Orthorhombic SnHgMg2S3Te from first principles

SnHgMg2S3Te was modelled from Pb2Cd2S3Te (P4mm; itself made from PbS by substitution) by replacing Pb by Hg, then replacing Cd by Mg, then replacing 50% of the Hg by Sn in an ordered pattern.

The geometry is from r2SCAN (VASP, 450 eV cutoff) under symmetry constraints. Single-point runs followed with the hybrid HSE06 (VASP). Values from PBEsol (VASP) follow a separate relaxation.

Computing times, on virtual CPUs of a shared Intel Xeon server
Method | k-points | One run
r2SCAN (VASP) | 6×6×6 | 3.2 min on 8 CPUs
PBEsol (VASP) | 6×6×6 | 3.7 min on 4 CPUs
r2SCAN-L (VASP) | 6×6×6 | 6.5 min on 6 CPUs
HSE06 (VASP) | 6×6×6 | 69 min on 16 CPUs
One run is the wall time to compute the 16-atom cell from scratch, at fixed geometry with those k-points, plus any analysis of its bands, orbitals and charges, which differs between methods. HSE06 (VASP) takes its exact exchange from every second k-point along each axis.

A machine-learned potential finds that this structure, once disturbed, distorts and gains at least 46 meV per atom. The formation energy's elemental references include the S8 molecule. HSE06 tends to make a metal's bands too wide and its moments too large, so a GGA is often nearer to measurement. The density of states is a broadened average over interpolated bands, and can be 20% or more from the value at the Fermi level itself.

Property | r2SCAN | HSE06 | PBEsol
Formation energy (eV/atom) | −0.787 | n/a | −0.712
Volume per atom (Å³) | 23.61 | n/a | 22.89
Density of states within 0.4 eV of E_F (states/eV per atom) | 0.14 | 0.10 | 0.14

It has no band gap in r2SCAN. It has none in HSE06 either.

At 0 K, the machine-learned potential PET-OMat-S finds it unstable, with imaginary vibration in a supercell of 64 atoms (down to 79i cm⁻¹).

data_SnHgMg2S3Te
_symmetry_space_group_name_H-M 'Imm2'
_symmetry_Int_Tables_number 44
_cell_length_a 5.385
_cell_length_b 5.429
_cell_length_c 25.842
_cell_angle_alpha 90
_cell_angle_beta 90
_cell_angle_gamma 90
loop_
_atom_site_label
_atom_site_fract_x
_atom_site_fract_y
_atom_site_fract_z
S1 0 0.5 0.2223
S2 0.5 0 0.2239
S3 0 0 0.6201
S4 0 0 0.1174
S5 0.5 0 0.0199
S6 0 0.5 0.0119
Mg1 0 0 0.0248
Mg2 0 0 0.5255
Mg3 0 0.5 0.1234
Mg4 0.5 0 0.1241
Te1 0 0 0.853
Te2 0 0 0.3613
Sn1 0 0.5 0.4041
Hg1 0.5 0 0.3979
Sn2 0 0 0.733
Hg2 0 0 0.2373